Relaxed structures: Na4LiF5

One point defect at a time was put into Na4LiF5: F vacancy (site 2 of 3); Na vacancy (site 1 of 2); Li-on-Na antisite (site 2 of 2). The perfect cell has 30 atoms. Its lattice was held, and the atoms relaxed.

A neutral F vacancy (site 2 of 3) in Na4LiF5 (R-3m), 30-atom cell, spin-polarized, relaxed in PBEsol (Quantum ESPRESSO):
29
Lattice="0 5.5359 0 4.7942 2.7679 0 -1.5981 -0.9226 -13.1366" pbc="T T T"
F 0.006 1.849 -13.09
F 3.19 1.849 -13.09
F 1.598 4.606 -13.09
Na 1.597 2.768 -11.741
Na 0.001 5.535 -11.73
Na 3.196 5.537 -11.73
F 1.598 0.923 -10.38
F 0 3.691 -10.38
F 3.196 3.691 -10.382
Na -0.005 1.843 -9.034
Na 3.196 1.852 -9.035
Na 1.603 4.61 -9.035
F 1.585 2.76 -7.684
F 0.014 5.527 -7.685
F 3.195 5.553 -7.685
Li 0 3.691 -6.628
Li 3.196 3.69 -6.558
Li 1.598 6.458 -6.628
F -0.018 1.835 -5.514
F 3.196 1.866 -5.514
F 1.616 4.603 -5.514
Na 1.546 2.738 -4.161
Na 0.052 5.506 -4.16
Na 3.196 5.596 -4.16
F 1.598 0.923 -2.738
F 0 3.691 -2.738
Na 0.046 1.872 -1.311
Na 1.552 4.64 -1.312
Na 3.196 7.328 -1.312

A neutral Na vacancy (site 1 of 2) in Na4LiF5 (R-3m), 30-atom cell, spin-polarized, relaxed in PBEsol (Quantum ESPRESSO):
29
Lattice="0 5.5359 0 4.7942 2.7679 0 -1.5981 -0.9226 -13.1366" pbc="T T T"
Na 0 0 -11.766
Na 1.598 2.768 -11.766
F 1.508 0.974 -10.307
F 3.196 3.587 -10.307
F 0.09 3.742 -10.307
Na -0.049 1.874 -9.034
Na 1.646 4.641 -9.033
Na 3.196 7.325 -9.034
F 0 0 -7.633
F 1.598 2.767 -7.633
F 3.196 5.536 -7.627
Li 1.584 0.932 -6.568
Li 0.013 3.698 -6.565
Li 3.197 3.674 -6.568
F 0.006 1.843 -5.472
F 3.197 1.852 -5.472
F 1.592 4.61 -5.472
Na 0.002 0.004 -4.103
Na 1.602 2.768 -4.103
Na 3.191 5.533 -4.112
F -0.001 3.69 -2.775
F 3.196 3.692 -2.765
F 1.6 6.458 -2.765
Na 0 1.898 -1.375
Na 1.553 4.587 -1.376
Na 3.241 7.355 -1.375
F 0 0.105 -0.087
F 1.689 2.715 -0.087
F 3.105 5.483 -0.086

A neutral Li-on-Na antisite (site 2 of 2) in Na4LiF5 (R-3m), 30-atom cell, relaxed in PBEsol (Quantum ESPRESSO):
30
Lattice="0 5.5359 0 4.7942 2.7679 0 -1.5981 -0.9226 -13.1366" pbc="T T T"
Na 0 0 -11.795
Na 1.598 2.768 -11.795
Na 3.196 5.536 -11.789
F 1.599 0.924 -10.399
F -0.002 3.69 -10.399
F 3.198 3.691 -10.399
Na 0.018 1.835 -9.017
Na 3.196 1.866 -9.017
Na 1.58 4.603 -9.02
F 3.196 5.536 -7.675
F 1.598 2.769 -7.601
F 0.001 5.536 -7.601
Li -0.137 3.612 -6.511
Li 3.195 3.849 -6.511
Li 1.735 6.379 -6.511
F -0.157 1.936 -5.371
F 1.755 4.704 -5.371
F 3.196 7.2 -5.371
Na 0 0 -4.128
Na 1.598 2.768 -4.128
Li 3.196 5.536 -4.088
F -0.069 3.651 -2.815
F 3.196 3.77 -2.815
F 1.667 6.419 -2.815
Na -0.002 1.846 -1.43
Na 1.599 4.614 -1.43
Na 3.196 7.379 -1.43
F 0 0 -0.045
F 1.598 2.768 -0.045
F 3.196 5.536 -0.022
